Relaxed structures: InAl3O6

In InAl3O6, every In atom was replaced by Sc, Ga, Lu or Bi. Each began in the structure of InAl3O6, and the atoms and the lattice relaxed within its symmetry.

LuAl3O6 (R3), relaxed in PBE (VASP):
{"group": "R3", "cell": {"a": 5.026, "c": 13.372}, "sites": [["Al", "3a", 0, 0, 0.1448], ["Al", "3a", 0, 0, 0.3498], ["Al", "3a", 0, 0, 0.6521], ["Lu", "3a", 0, 0, 0.8712], ["O", "9b", 0.01, 0.357, 0.4105], ["O", "9b", 0.0221, 0.6086, 0.9168]]}

BiAl3O6 (R3), held on the lattice of InAl3O6, relaxed in PBE (VASP):
{"group": "R3", "cell": {"a": 5.005, "c": 13.462}, "sites": [["Al", "3a", 0, 0, 0.3445], ["Al", "3a", 0, 0, 0.6513], ["Al", "3a", 0, 0, 0.8551], ["Bi", "3a", 0, 0, 0.1174], ["O", "9b", 0.0216, 0.3352, 0.9259], ["O", "9b", 0.1151, 0.7636, 0.418]]}
